Relaxed structures: MgZn2S3

Biaxial strain was applied to MgZn2S3 in the (0001) plane. Positive strain is tensile. Indices refer to the conventional cell of the ordered crystal (P3m1). On the cubic axes of the simpler crystal in which Mg and Zn aren't told apart, (0001) is of the type {111}. The atoms and the rest of the lattice relaxed, so that the only stress is the imposed one.

MgZn2S3 (P3m1), relaxed in PBEsol (Quantum ESPRESSO):
{"group": "P3m1", "cell": {"a": 3.846, "c": 9.471}, "sites": [["Mg", "1a", 0, 0, 0.9992], ["S", "1a", 0, 0, 0.7408], ["S", "1b", "1/3", "2/3", 0.0937], ["S", "1c", "2/3", "1/3", 0.4166], ["Zn", "1b", "1/3", "2/3", 0.3385], ["Zn", "1c", "2/3", "1/3", 0.6613]]}

MgZn2S3 (P3m1), relaxed in optPBE-vdW (VASP):
{"group": "P3m1", "cell": {"a": 3.919, "c": 9.611}, "sites": [["Mg", "1a", 0, 0, 0.0003], ["S", "1a", 0, 0, 0.7438], ["S", "1b", "1/3", "2/3", 0.09], ["S", "1c", "2/3", "1/3", 0.4165], ["Zn", "1b", "1/3", "2/3", 0.3367], ["Zn", "1c", "2/3", "1/3", 0.6627]]}

MgZn2S3 (P3m1), relaxed in LDA (SIESTA):
{"group": "P3m1", "cell": {"a": 3.808, "c": 9.384}, "sites": [["Mg", "1a", 0, 0, 0.9985], ["S", "1a", 0, 0, 0.739], ["S", "1b", "1/3", "2/3", 0.0951], ["S", "1c", "2/3", "1/3", 0.4167], ["Zn", "1b", "1/3", "2/3", 0.3401], ["Zn", "1c", "2/3", "1/3", 0.6607]]}

MgZn2S3 (P3m1), -0.5% biaxial strain in the (0001) plane, relaxed in r2SCAN (VASP):
{"group": "P3m1", "cell": {"a": 3.848, "c": 9.536}, "sites": [["Mg", "1a", 0, 0, 0.9992], ["S", "1a", 0, 0, 0.7425], ["S", "1b", "1/3", "2/3", 0.0928], ["S", "1c", "2/3", "1/3", 0.417], ["Zn", "1b", "1/3", "2/3", 0.3375], ["Zn", "1c", "2/3", "1/3", 0.6611]]}

MgZn2S3 (P3m1), -0.5% biaxial strain in the (0001) plane, relaxed in PBEsol (Quantum ESPRESSO):
{"group": "P3m1", "cell": {"a": 3.827, "c": 9.504}, "sites": [["Mg", "1a", 0, 0, 0.9986], ["S", "1a", 0, 0, 0.7412], ["S", "1b", "1/3", "2/3", 0.0943], ["S", "1c", "2/3", "1/3", 0.4171], ["Zn", "1b", "1/3", "2/3", 0.338], ["Zn", "1c", "2/3", "1/3", 0.6607]]}

MgZn2S3 (P3m1), -0.5% biaxial strain in the (0001) plane, relaxed in optPBE-vdW (VASP):
{"group": "P3m1", "cell": {"a": 3.899, "c": 9.642}, "sites": [["Mg", "1a", 0, 0, 0.9998], ["S", "1a", 0, 0, 0.7442], ["S", "1b", "1/3", "2/3", 0.0906], ["S", "1c", "2/3", "1/3", 0.4169], ["Zn", "1b", "1/3", "2/3", 0.3363], ["Zn", "1c", "2/3", "1/3", 0.6622]]}

MgZn2S3 (P3m1), -0.5% biaxial strain in the (0001) plane, relaxed in LDA (SIESTA):
{"group": "P3m1", "cell": {"a": 3.79, "c": 9.421}, "sites": [["Mg", "1a", 0, 0, 0.9979], ["S", "1a", 0, 0, 0.7395], ["S", "1b", "1/3", "2/3", 0.0957], ["S", "1c", "2/3", "1/3", 0.4172], ["Zn", "1b", "1/3", "2/3", 0.3396], ["Zn", "1c", "2/3", "1/3", 0.66]]}

MgZn2S3 (P3m1), +0.5% biaxial strain in the (0001) plane, relaxed in r2SCAN (VASP):
{"group": "P3m1", "cell": {"a": 3.887, "c": 9.472}, "sites": [["Mg", "1a", 0, 0, 0.0003], ["S", "1a", 0, 0, 0.7417], ["S", "1b", "1/3", "2/3", 0.0915], ["S", "1c", "2/3", "1/3", 0.4161], ["Zn", "1b", "1/3", "2/3", 0.3382], ["Zn", "1c", "2/3", "1/3", 0.6623]]}

MgZn2S3 (P3m1), +0.5% biaxial strain in the (0001) plane, relaxed in PBEsol (Quantum ESPRESSO):
{"group": "P3m1", "cell": {"a": 3.865, "c": 9.438}, "sites": [["Mg", "1a", 0, 0, 0.9998], ["S", "1a", 0, 0, 0.7404], ["S", "1b", "1/3", "2/3", 0.093], ["S", "1c", "2/3", "1/3", 0.4162], ["Zn", "1b", "1/3", "2/3", 0.3389], ["Zn", "1c", "2/3", "1/3", 0.6618]]}

MgZn2S3 (P3m1), +0.5% biaxial strain in the (0001) plane, relaxed in optPBE-vdW (VASP):
{"group": "P3m1", "cell": {"a": 3.938, "c": 9.58}, "sites": [["Mg", "1a", 0, 0, 0.0009], ["S", "1a", 0, 0, 0.7434], ["S", "1b", "1/3", "2/3", 0.0895], ["S", "1c", "2/3", "1/3", 0.416], ["Zn", "1b", "1/3", "2/3", 0.3371], ["Zn", "1c", "2/3", "1/3", 0.6632]]}

MgZn2S3 (P3m1), +0.5% biaxial strain in the (0001) plane, relaxed in LDA (SIESTA):
{"group": "P3m1", "cell": {"a": 3.828, "c": 9.347}, "sites": [["Mg", "1a", 0, 0, 0.9991], ["S", "1a", 0, 0, 0.7385], ["S", "1b", "1/3", "2/3", 0.0944], ["S", "1c", "2/3", "1/3", 0.4161], ["Zn", "1b", "1/3", "2/3", 0.3406], ["Zn", "1c", "2/3", "1/3", 0.6613]]}

MgZn2S3 (P3m1), +1% biaxial strain in the (0001) plane, relaxed in r2SCAN (VASP):
{"group": "P3m1", "cell": {"a": 3.906, "c": 9.442}, "sites": [["Mg", "1a", 0, 0, 0.0009], ["S", "1a", 0, 0, 0.7414], ["S", "1b", "1/3", "2/3", 0.0908], ["S", "1c", "2/3", "1/3", 0.4156], ["Zn", "1b", "1/3", "2/3", 0.3384], ["Zn", "1c", "2/3", "1/3", 0.6629]]}

MgZn2S3 (P3m1), +1% biaxial strain in the (0001) plane, relaxed in PBEsol (Quantum ESPRESSO):
{"group": "P3m1", "cell": {"a": 3.885, "c": 9.405}, "sites": [["Mg", "1a", 0, 0, 0.0003], ["S", "1a", 0, 0, 0.74], ["S", "1b", "1/3", "2/3", 0.0924], ["S", "1c", "2/3", "1/3", 0.4157], ["Zn", "1b", "1/3", "2/3", 0.3392], ["Zn", "1c", "2/3", "1/3", 0.6624]]}

MgZn2S3 (P3m1), +1% biaxial strain in the (0001) plane, relaxed in optPBE-vdW (VASP):
{"group": "P3m1", "cell": {"a": 3.958, "c": 9.549}, "sites": [["Mg", "1a", 0, 0, 0.0015], ["S", "1a", 0, 0, 0.7431], ["S", "1b", "1/3", "2/3", 0.0889], ["S", "1c", "2/3", "1/3", 0.4156], ["Zn", "1b", "1/3", "2/3", 0.3374], ["Zn", "1c", "2/3", "1/3", 0.6636]]}

MgZn2S3 (P3m1), +1% biaxial strain in the (0001) plane, relaxed in LDA (SIESTA):
{"group": "P3m1", "cell": {"a": 3.847, "c": 9.31}, "sites": [["Mg", "1a", 0, 0, 0.9997], ["S", "1a", 0, 0, 0.7379], ["S", "1b", "1/3", "2/3", 0.0938], ["S", "1c", "2/3", "1/3", 0.4156], ["Zn", "1b", "1/3", "2/3", 0.3412], ["Zn", "1c", "2/3", "1/3", 0.6618]]}

MgZn2S3 (P3m1), +1% biaxial strain in the (0001) plane, other dimensions held, relaxed in r2SCAN (VASP):
{"group": "P3m1", "cell": {"a": 3.906, "c": 9.505}, "sites": [["Mg", "1a", 0, 0, 0.0006], ["S", "1a", 0, 0, 0.7416], ["S", "1b", "1/3", "2/3", 0.0913], ["S", "1c", "2/3", "1/3", 0.416], ["Zn", "1b", "1/3", "2/3", 0.3381], ["Zn", "1c", "2/3", "1/3", 0.6624]]}

MgZn2S3 (P3m1), +1% biaxial strain in the (0001) plane, other dimensions held, relaxed in PBEsol (Quantum ESPRESSO):
{"group": "P3m1", "cell": {"a": 3.885, "c": 9.471}, "sites": [["Mg", "1a", 0, 0, 0], ["S", "1a", 0, 0, 0.7403], ["S", "1b", "1/3", "2/3", 0.0929], ["S", "1c", "2/3", "1/3", 0.4161], ["Zn", "1b", "1/3", "2/3", 0.3388], ["Zn", "1c", "2/3", "1/3", 0.6618]]}

MgZn2S3 (P3m1), +1% biaxial strain in the (0001) plane, other dimensions held, relaxed in optPBE-vdW (VASP):
{"group": "P3m1", "cell": {"a": 3.958, "c": 9.61}, "sites": [["Mg", "1a", 0, 0, 0.0011], ["S", "1a", 0, 0, 0.7434], ["S", "1b", "1/3", "2/3", 0.0893], ["S", "1c", "2/3", "1/3", 0.4159], ["Zn", "1b", "1/3", "2/3", 0.337], ["Zn", "1c", "2/3", "1/3", 0.6632]]}

MgZn2S3 (P3m1), +1% biaxial strain in the (0001) plane, other dimensions held, relaxed in LDA (SIESTA):
{"group": "P3m1", "cell": {"a": 3.847, "c": 9.384}, "sites": [["Mg", "1a", 0, 0, 0.9993], ["S", "1a", 0, 0, 0.7383], ["S", "1b", "1/3", "2/3", 0.0944], ["S", "1c", "2/3", "1/3", 0.4161], ["Zn", "1b", "1/3", "2/3", 0.3407], ["Zn", "1c", "2/3", "1/3", 0.6612]]}
